Relaxed structures: Ge3C

One point defect at a time was put into Ge3C: C vacancy; Ge vacancy (next to 1 C). The perfect cell has 36 atoms. Its lattice was held, and the atoms relaxed.

A neutral C vacancy in Ge3C (P3m1), 36-atom cell, relaxed in LDA (GPAW):
{"group": "R3m", "cell": {"a": 10.661, "c": 18.216}, "sites": [["C", "3a", 0, 0, 0.5293], ["C", "3a", 0, 0, 0.8611], ["C", "18c", 0.0065, 0.3369, 0.531], ["Ge", "3a", 0, 0, 0.1736], ["Ge", "3a", 0, 0, 0.4197], ["Ge", "3a", 0, 0, 0.7525], ["Ge", "9b", 0.1651, 0.0825, 0.0316], ["Ge", "9b", 0.2126, 0.4252, 0.8986], ["Ge", "9b", 0.2183, 0.4366, 0.0313], ["Ge", "9b", 0.2205, 0.4409, 0.3612], ["Ge", "9b", 0.2215, 0.4429, 0.2278], ["Ge", "9b", 0.2222, 0.4444, 0.5643], ["Ge", "18c", 0.0154, 0.3398, 0.7555]]}

A neutral Ge vacancy (next to 1 C) in Ge3C (P3m1), 36-atom cell, relaxed in LDA (GPAW):
{"group": "R3m", "cell": {"a": 10.661, "c": 18.216}, "sites": [["C", "3a", 0, 0, 0.2026], ["C", "3a", 0, 0, 0.5343], ["C", "3a", 0, 0, 0.8635], ["C", "18c", 0, 0.3308, 0.2], ["Ge", "3a", 0, 0, 0.4254], ["Ge", "3a", 0, 0, 0.7552], ["Ge", "9b", 0.1654, 0.0827, 0.0349], ["Ge", "9b", 0.2128, 0.1064, 0.231], ["Ge", "9b", 0.2201, 0.4402, 0.3649], ["Ge", "9b", 0.2206, 0.1103, 0.9007], ["Ge", "9b", 0.2209, 0.4418, 0.2312], ["Ge", "9b", 0.221, 0.4419, 0.0318], ["Ge", "18c", 0.0143, 0.3425, 0.7574]]}
